Relaxed structures: SiGe

A uniaxial stress strained SiGe along [110]. Positive strain is tensile. The atoms and the rest of the lattice relaxed, so that the only stress is the imposed one.

SiGe (F-43m), relaxed in MS0 (VASP):
{"group": "F-43m", "cell": {"a": 5.537}, "sites": [["Ge", "4a", 0, 0, 0], ["Si", "4c", 0.25, 0.25, 0.25]]}

SiGe (F-43m), -0.5% uniaxial strain along [110], relaxed in r2SCAN (VASP):
{"group": "Imm2", "cell": {"a": 3.9, "b": 3.92, "c": 5.553}, "sites": [["Ge", "2a", 0, 0, 0.0003], ["Si", "2b", 0, 0.5, 0.2497]]}

SiGe (F-43m), -0.5% uniaxial strain along [110], relaxed in PBEsol (Quantum ESPRESSO):
{"group": "Imm2", "cell": {"a": 3.897, "b": 3.917, "c": 5.549}, "sites": [["Ge", "2a", 0, 0, 0.9997], ["Si", "2b", 0, 0.5, 0.7503]]}

SiGe (F-43m), -0.5% uniaxial strain along [110], relaxed in rSCAN (VASP):
{"group": "Imm2", "cell": {"a": 3.908, "b": 3.928, "c": 5.564}, "sites": [["Ge", "2a", 0, 0, 0.0003], ["Si", "2b", 0, 0.5, 0.2497]]}

SiGe (F-43m), -0.5% uniaxial strain along [110], relaxed in MS0 (VASP):
{"group": "Imm2", "cell": {"a": 3.896, "b": 3.917, "c": 5.544}, "sites": [["Ge", "2a", 0, 0, 0.9996], ["Si", "2b", 0, 0.5, 0.7504]]}

SiGe (F-43m), +0.5% uniaxial strain along [110], relaxed in r2SCAN (VASP):
{"group": "Imm2", "cell": {"a": 3.919, "b": 3.939, "c": 5.534}, "sites": [["Ge", "2a", 0, 0, 0.0003], ["Si", "2b", 0, 0.5, 0.2497]]}

SiGe (F-43m), +0.5% uniaxial strain along [110], relaxed in PBEsol (Quantum ESPRESSO):
{"group": "Imm2", "cell": {"a": 3.916, "b": 3.936, "c": 5.529}, "sites": [["Ge", "2a", 0, 0, 0.9997], ["Si", "2b", 0, 0.5, 0.7503]]}

SiGe (F-43m), +0.5% uniaxial strain along [110], relaxed in rSCAN (VASP):
{"group": "Imm2", "cell": {"a": 3.927, "b": 3.947, "c": 5.545}, "sites": [["Ge", "2a", 0, 0, 0.0003], ["Si", "2b", 0, 0.5, 0.2497]]}

SiGe (F-43m), +0.5% uniaxial strain along [110], relaxed in MS0 (VASP):
{"group": "Imm2", "cell": {"a": 3.913, "b": 3.935, "c": 5.529}, "sites": [["Ge", "2a", 0, 0, 0.9996], ["Si", "2b", 0, 0.5, 0.7504]]}

SiGe (F-43m), +1% uniaxial strain along [110], relaxed in r2SCAN (VASP):
{"group": "Imm2", "cell": {"a": 3.919, "b": 3.959, "c": 5.524}, "sites": [["Ge", "2a", 0, 0, 0.9994], ["Si", "2b", 0, 0.5, 0.7506]]}

SiGe (F-43m), +1% uniaxial strain along [110], relaxed in PBEsol (Quantum ESPRESSO):
{"group": "Imm2", "cell": {"a": 3.915, "b": 3.955, "c": 5.518}, "sites": [["Ge", "2a", 0, 0, 0.0007], ["Si", "2b", 0, 0.5, 0.2493]]}

SiGe (F-43m), +1% uniaxial strain along [110], relaxed in rSCAN (VASP):
{"group": "Imm2", "cell": {"a": 3.926, "b": 3.967, "c": 5.535}, "sites": [["Ge", "2a", 0, 0, 0.9994], ["Si", "2b", 0, 0.5, 0.7506]]}

SiGe (F-43m), +1% uniaxial strain along [110], relaxed in MS0 (VASP):
{"group": "Imm2", "cell": {"a": 3.912, "b": 3.955, "c": 5.519}, "sites": [["Ge", "2a", 0, 0, 0.0008], ["Si", "2b", 0, 0.5, 0.2492]]}

SiGe (F-43m), +1% uniaxial strain along [110], other dimensions held, relaxed in r2SCAN (VASP):
{"group": "Imm2", "cell": {"a": 3.92, "b": 3.959, "c": 5.544}, "sites": [["Ge", "2a", 0, 0, 0.0006], ["Si", "2b", 0, 0.5, 0.2494]]}

SiGe (F-43m), +1% uniaxial strain along [110], other dimensions held, relaxed in PBEsol (Quantum ESPRESSO):
{"group": "Imm2", "cell": {"a": 3.916, "b": 3.955, "c": 5.538}, "sites": [["Ge", "2a", 0, 0, 0.0006], ["Si", "2b", 0, 0.5, 0.2494]]}

SiGe (F-43m), +1% uniaxial strain along [110], other dimensions held, relaxed in rSCAN (VASP):
{"group": "Imm2", "cell": {"a": 3.928, "b": 3.967, "c": 5.554}, "sites": [["Ge", "2a", 0, 0, 0.9994], ["Si", "2b", 0, 0.5, 0.7506]]}

SiGe (F-43m), +1% uniaxial strain along [110], other dimensions held, relaxed in MS0 (VASP):
{"group": "Imm2", "cell": {"a": 3.915, "b": 3.955, "c": 5.537}, "sites": [["Ge", "2a", 0, 0, 0.0006], ["Si", "2b", 0, 0.5, 0.2494]]}
